SrIn2Bi (Pmmn)

The starting structure is a calculated one from the Alexandria database (agm003635107).

How was it computed?
Our DFT code relaxed the cell in r2SCAN, with our DFT code's soft PAW datasets, plane waves to 500 eV, Gaussian smearing of 0.1 eV. A copy was also relaxed with PBEsol (our DFT code) and the machine-learned potential PET-OMat-S.

Computing times, on virtual CPUs of a shared AMD EPYC server
Method | k-points | One run
r2SCAN (our DFT code) | 7×5×5 | 83 s on 1 CPU
r2SCAN (VASP) | 7×5×5 | not given
PBEsol (our DFT code) | 7×5×5 | 50 s on 1 CPU
r2SCAN+SOC (our DFT code) | 7×5×5 | 85 s on 2 CPUs
MS0 (VASP) | 7×5×5 | not given
HSE06 (our DFT code) | 7×5×5 | 1.7 min on 8 CPUs
PET-OMat-S | n/a | under 1 s on 1 CPU
One run is the wall time to compute the 8-atom cell from scratch, at fixed geometry with those k-points, plus any analysis of its bands, orbitals and charges, which differs between methods.

The density of states is a broadened average over interpolated bands, and can be 20% or more from the value at the Fermi level itself.

Where are the atoms?
Orthorhombic, Pmmn (No. 59, origin choice 1), with a = 4.782 Å, b = 6.755 Å, c = 7.984 Å
Sr 2a (0, 0, 0.139)
In 4e (0, 0.228, 0.619)
Bi 2b (0, 1/2, 0.168)

What does the calculation predict?
Formation energy (eV/atom): r2SCAN gives −0.432, PBEsol gives −0.362, PET-OMat-S gives −0.337
Volume per atom (Å³): r2SCAN gives 32.24, PBEsol gives 30.59, PET-OMat-S gives 33.14
Density of states at E_F (states/eV per atom): r2SCAN gives 0.31, PBEsol gives 0.32
Highest phonon at Γ (cm⁻¹): PBEsol gives 140, PET-OMat-S gives 129

It has no band gap in r2SCAN, and the states at the Fermi level are mainly In p and Bi p. It has none in HSE06 either. OFR2 in the program VASP has no result, as it failed a test of convergence.

What is known of its stability?
At 0 K, PBEsol finds a vibration that is very soft or unstable.